Relaxed structures: Sr5Tl3

One point defect at a time was put into Sr5Tl3: Sr vacancy (site 1 of 3); Tl vacancy (site 1 of 3). The perfect cell has 32 atoms. Its lattice was held, and the atoms relaxed.

A neutral Sr vacancy (site 1 of 3) in Sr5Tl3 (Fmmm), 32-atom cell, relaxed in r2SCAN:
{"group": "C2/m", "cell": {"a": 12.482, "b": 16.166, "c": 12.482, "beta": 90.0}, "sites": [["Sr", "2b", 0, 0.5, 0], ["Sr", "2c", 0, 0, 0.5], ["Sr", "2d", 0, 0.5, 0.5], ["Sr", "8j", 0.0726, 0.1381, 0.7629], ["Sr", "8j", 0.0736, 0.3526, 0.253], ["Sr", "8j", 0.2367, 0.1391, 0.0696], ["Sr", "8j", 0.2485, 0.3535, 0.5772], ["Tl", "4g", 0, 0.264, 0], ["Tl", "4h", 0, 0.249, 0.5], ["Tl", "4i", 0.128, 0.5, 0.7514], ["Tl", "4i", 0.1353, 0, 0.2583], ["Tl", "4i", 0.2396, 0.5, 0.137], ["Tl", "4i", 0.2491, 0, 0.6265]]}

A neutral Sr vacancy (site 1 of 3) in Sr5Tl3 (Fmmm), 32-atom cell, relaxed in PBEsol:
{"group": "C2/m", "cell": {"a": 12.333, "b": 15.897, "c": 12.33, "beta": 90.0}, "sites": [["Sr", "2b", 0, 0.5, 0], ["Sr", "2c", 0, 0, 0.5], ["Sr", "2d", 0, 0.5, 0.5], ["Sr", "8j", 0.0756, 0.1399, 0.7624], ["Sr", "8j", 0.0767, 0.3514, 0.2544], ["Sr", "8j", 0.2354, 0.1402, 0.0717], ["Sr", "8j", 0.2476, 0.3518, 0.5806], ["Tl", "4g", 0, 0.2662, 0], ["Tl", "4h", 0, 0.2471, 0.5], ["Tl", "4i", 0.1259, 0.5, 0.7515], ["Tl", "4i", 0.1319, 0, 0.2576], ["Tl", "4i", 0.2398, 0.5, 0.1347], ["Tl", "4i", 0.2493, 0, 0.6234]]}

A neutral Tl vacancy (site 1 of 3) in Sr5Tl3 (Fmmm), 32-atom cell, relaxed in r2SCAN:
{"group": "C222", "cell": {"a": 12.482, "b": 16.166, "c": 12.482}, "sites": [["Sr", "4g", 0, 0.245, 0], ["Sr", "4h", 0, 0.2434, 0.5], ["Sr", "8l", 0.0782, 0.1049, 0.2495], ["Sr", "8l", 0.0808, 0.3906, 0.2427], ["Sr", "8l", 0.2438, 0.1087, 0.5803], ["Sr", "8l", 0.2497, 0.3942, 0.9212], ["Tl", "2a", 0, 0, 0], ["Tl", "2b", 0, 0.5, 0], ["Tl", "2d", 0, 0, 0.5], ["Tl", "4k", 0.25, 0.25, 0.1264], ["Tl", "4k", 0.25, 0.25, 0.372], ["Tl", "8l", 0.1271, 0.2533, 0.7495]]}

A neutral Tl vacancy (site 1 of 3) in Sr5Tl3 (Fmmm), 32-atom cell, relaxed in PBEsol:
{"group": "C222", "cell": {"a": 12.333, "b": 15.897, "c": 12.33}, "sites": [["Sr", "4g", 0, 0.2468, 0], ["Sr", "4h", 0, 0.2414, 0.5], ["Sr", "8l", 0.0798, 0.1035, 0.2491], ["Sr", "8l", 0.0823, 0.3923, 0.2443], ["Sr", "8l", 0.2453, 0.1072, 0.582], ["Sr", "8l", 0.2499, 0.1043, 0.9199], ["Tl", "2a", 0, 0, 0], ["Tl", "2b", 0, 0.5, 0], ["Tl", "2d", 0, 0, 0.5], ["Tl", "4k", 0.25, 0.25, 0.1251], ["Tl", "4k", 0.25, 0.25, 0.3737], ["Tl", "8l", 0.1256, 0.2529, 0.7502]]}
